Relaxed structures: Mn3Si

In Mn3Si, a fraction x of the Mn atoms was replaced by W. Every composition used one cell of 8 atoms with 6 of these sites, and the atoms and the lattice relaxed.

Mn3Si (Pm-3n), spin-polarized, relaxed in AM05 (VASP):
{"group": "Pm-3n", "cell": {"a": 4.386}, "sites": [["Mn", "6c", 0, 0.5, 0.25], ["Si", "2a", 0, 0, 0]]}

Mn3Si (Pm-3n), spin-polarized, relaxed in MS-PBEl (VASP) (doubtful):
{"group": "Pm-3n", "cell": {"a": 4.407}, "sites": [["Mn", "6c", 0, 0.5, 0.25], ["Si", "2a", 0, 0, 0]]}

Mn2WSi (Ama2), relaxed in r2SCAN (our DFT code):
{"group": "Ama2", "cell": {"a": 4.56, "b": 6.524, "c": 6.526}, "sites": [["Mn", "4a", 0, 0, 0.5104], ["Mn", "4b", 0.25, 0.1266, 0.1174], ["Si", "4b", 0.25, 0.2727, 0.7535], ["W", "4b", 0.25, 0.3725, 0.3687]]}

Mn2WSi (Ama2), relaxed in HSE06 (our DFT code):
{"group": "Ama2", "cell": {"a": 4.518, "b": 6.557, "c": 6.481}, "sites": [["Mn", "4a", 0, 0, 0.5128], ["Mn", "4b", 0.25, 0.1264, 0.1155], ["Si", "4b", 0.25, 0.2804, 0.7557], ["W", "4b", 0.25, 0.3737, 0.366]]}

Mn3W3Si2 (R32), relaxed in AM05 (VASP):
{"group": "R32", "cell": {"a": 6.594, "c": 8.006}, "sites": [["Mn", "9d", 0, 0.7448, 0], ["Si", "6c", 0, 0, 0.2338], ["W", "9e", 0, 0.2462, 0.5]]}

Mn3W3Si2 (R32), relaxed in r2SCAN (our DFT code):
{"group": "R32", "cell": {"a": 6.632, "c": 8.072}, "sites": [["Mn", "9d", 0, 0.745, 0], ["Si", "6c", 0, 0, 0.2334], ["W", "9e", 0, 0.2461, 0.5]]}

Mn3W3Si2 (R32), relaxed in MS-PBEl (VASP):
{"group": "R32", "cell": {"a": 6.63, "c": 8.072}, "sites": [["Mn", "9d", 0, 0.7431, 0], ["Si", "6c", 0, 0, 0.232], ["W", "9e", 0, 0.2455, 0.5]]}

Mn3W3Si2 (R32), relaxed in HSE06 (our DFT code):
{"group": "R32", "cell": {"a": 6.607, "c": 8.061}, "sites": [["Mn", "9d", 0, 0.7428, 0], ["Si", "6c", 0, 0, 0.2281], ["W", "9e", 0, 0.2434, 0.5]]}

MnW5Si2 (P-4m2), relaxed in r2SCAN (our DFT code):
{"group": "P-4m2", "cell": {"a": 4.893, "c": 4.753}, "sites": [["Mn", "1c", 0.5, 0.5, 0.5], ["Si", "2g", 0, 0.5, 0.262], ["W", "1b", 0.5, 0.5, 0], ["W", "4j", 0, 0.2514, 0.7528]]}

MnW5Si2 (P-4m2), relaxed in HSE06 (our DFT code):
{"group": "P-4m2", "cell": {"a": 4.884, "c": 4.745}, "sites": [["Mn", "1c", 0.5, 0.5, 0.5], ["Si", "2g", 0, 0.5, 0.2648], ["W", "1b", 0.5, 0.5, 0], ["W", "4j", 0, 0.2512, 0.7535]]}

W3Si (Pm-3n), relaxed in AM05 (VASP):
{"group": "Pm-3n", "cell": {"a": 4.873}, "sites": [["Si", "2a", 0, 0, 0], ["W", "6c", 0, 0.5, 0.25]]}

W3Si (Pm-3n), relaxed in MS-PBEl (VASP):
{"group": "Pm-3n", "cell": {"a": 4.91}, "sites": [["Si", "2a", 0, 0, 0], ["W", "6c", 0, 0.5, 0.25]]}
